Relaxed structures: YSc2Si4

In YSc2Si4, every Si atom was replaced by Ge, Sn or Pb. Each began in the structure of YSc2Si4, and the atoms and the lattice relaxed within its symmetry.

YSc2Si4 (Immm), relaxed in r2SCAN:
{"group": "Immm", "cell": {"a": 3.782, "b": 4.029, "c": 16.923}, "sites": [["Sc", "4j", 0, 0.5, 0.3165], ["Si", "4i", 0, 0, 0.4311], ["Si", "4j", 0, 0.5, 0.1548], ["Y", "2a", 0, 0, 0]]}

YSc2Si4 (Immm), relaxed in HSE06:
{"group": "Immm", "cell": {"a": 3.768, "b": 4.022, "c": 16.892}, "sites": [["Sc", "4j", 0, 0.5, 0.3165], ["Si", "4i", 0, 0, 0.4313], ["Si", "4j", 0, 0.5, 0.1553], ["Y", "2a", 0, 0, 0]]}

YSc2Sn4 (Immm), unstable to distortion according to a learned potential, relaxed in r2SCAN:
{"group": "Immm", "cell": {"a": 4.169, "b": 4.258, "c": 20.297}, "sites": [["Sc", "4j", 0, 0.5, 0.3198], ["Sn", "4i", 0, 0, 0.4291], ["Sn", "4j", 0, 0.5, 0.1745], ["Y", "2a", 0, 0, 0]]}

YSc2Pb4 (Immm), unstable to distortion according to a learned potential, relaxed in r2SCAN:
{"group": "Immm", "cell": {"a": 4.137, "b": 4.368, "c": 21.557}, "sites": [["Pb", "4i", 0, 0, 0.4276], ["Pb", "4j", 0, 0.5, 0.1815], ["Sc", "4j", 0, 0.5, 0.3217], ["Y", "2a", 0, 0, 0]]}

YSc2Pb4 (Immm), unstable to distortion according to a learned potential, relaxed in HSE06:
{"group": "Immm", "cell": {"a": 3.908, "b": 4.516, "c": 21.977}, "sites": [["Pb", "4i", 0, 0, 0.4274], ["Pb", "4j", 0, 0.5, 0.1854], ["Sc", "4j", 0, 0.5, 0.3269], ["Y", "2a", 0, 0, 0]]}

YSc2Ge4 (Immm), held on the lattice of YSc2Si4, relaxed in PBEsol:
{"group": "Immm", "cell": {"a": 3.764, "b": 3.962, "c": 16.833}, "sites": [["Ge", "4i", 0, 0, 0.4302], ["Ge", "4j", 0, 0.5, 0.1642], ["Sc", "4j", 0, 0.5, 0.3187], ["Y", "2a", 0, 0, 0]]}

YSc2Ge4 (Immm), held on the lattice of YSc2Si4, relaxed in r2SCAN:
{"group": "Immm", "cell": {"a": 3.782, "b": 4.029, "c": 16.922}, "sites": [["Ge", "4i", 0, 0, 0.4301], ["Ge", "4j", 0, 0.5, 0.1642], ["Sc", "4j", 0, 0.5, 0.3192], ["Y", "2a", 0, 0, 0]]}
